Magnetic moments of LiCr4Co3O12 (Im-3)

The starting structure is that of AgCu3V4O12 (Im-3), with V replaced by Cr, Ag replaced by Li, and Cu replaced by Co.

Method
VASP relaxed the atoms and the lattice in PBE+U, with PBE PAW potentials (Li_sv, O, Cr_pv, Co), a 520 eV cutoff, Gaussian smearing of 0.05 eV, U = 3.7 eV on Cr d, U = 3.32 eV on Co d and 5×5×5 k-points along the computed cell's own vectors. r2SCAN was run once at that geometry, with no U, from the same starting spins. Its potential for Cr has the 3p shell in the core. The spins are collinear and spin–orbit coupling is left out, so no moment has an orbital part. An atom's moment is the part within a sphere round it, so the atoms' moments needn't add up to the cell's. In a test, such moments on V to Ni lay typically 0.2 to 0.4 μB from measured ordered moments. In a test, a search of spin orders like the one below ended with antiparallel spins for three in four known antiferromagnets, and with parallel ones for seven in eight ferromagnets.

Computing times, on virtual CPUs of a shared server
Method | k-points | Work | Runs | Total CPU time
PBE+U (VASP) | 5×5×5 | 1 cell of 20 atoms, relaxed | 18 | 9.2 h
r2SCAN (VASP) | 5×5×5 | 1 cell of 20 atoms, fixed geometry | 1 | 15 min
A total includes any relaxation, mostly from another method's geometry, and further runs for band edges, spin states, other properties or references, whose cells and meshes can differ.

In a metal, r2SCAN tends to overstate moments. The PBE+U formation energy is against the pure elements, each relaxed by the same method but with no U on Cr or Co. It includes the fitted corrections of Wang et al. (2021) that the Materials Project uses: −0.687 eV for each O, −1.999 eV for each Cr and −1.638 eV for each Co. In a test on known compounds, such values lay typically 0.05 eV per atom from measured enthalpies, and over 0.18 in one case of ten. It doesn't show whether the crystal is stable against other compounds.

Results
Property | Method and value
Net spin moment of the 20-atom cell | PBE+U gives 4.00 μB, r2SCAN gives 4.00 μB
Formation energy | PBE+U gives −1.806 eV/atom
Volume | PBE+U gives 9.90 Å³ per atom

In PBE+U the state given has antiparallel spins that don't cancel, and no gap or one of under 0.1 eV. Its spins started with sizes of 4 μB on Cr and 0.6 μB on Co. The crystal was first relaxed from a start with parallel spins, and two other patterns of signs were then tried at that geometry. The lower lay 304 meV per atom of Co or Cr below the first state, so it was relaxed in its turn and is the one given. The first had parallel spins, with a net moment of 11.34 μB for this cell. An order that wasn't tried may lie lower. The relaxation kept the symmetry of the atoms and their starting spins. Any distortions of under 0.02 Å were then averaged out.

Structure
The crystal is cubic, Im-3 (No. 204), with a = 7.345 Å. These and the sites are of the conventional cell, and the computed one has 20 atoms.

Element | Site | Position | Spin moment in PBE+U (μB) | Spin moment in r2SCAN (μB)
Li | 2a | 0, 0, 0 | 0.00 | 0.00
O | 24g | 0, 0.3164, 0.1732 | −0.14 | −0.10
Cr | 8c | 1/4, 1/4, 1/4 | 2.77 | 2.59
Co | 6b | 0, 0, 1/2 | −1.80 | −1.70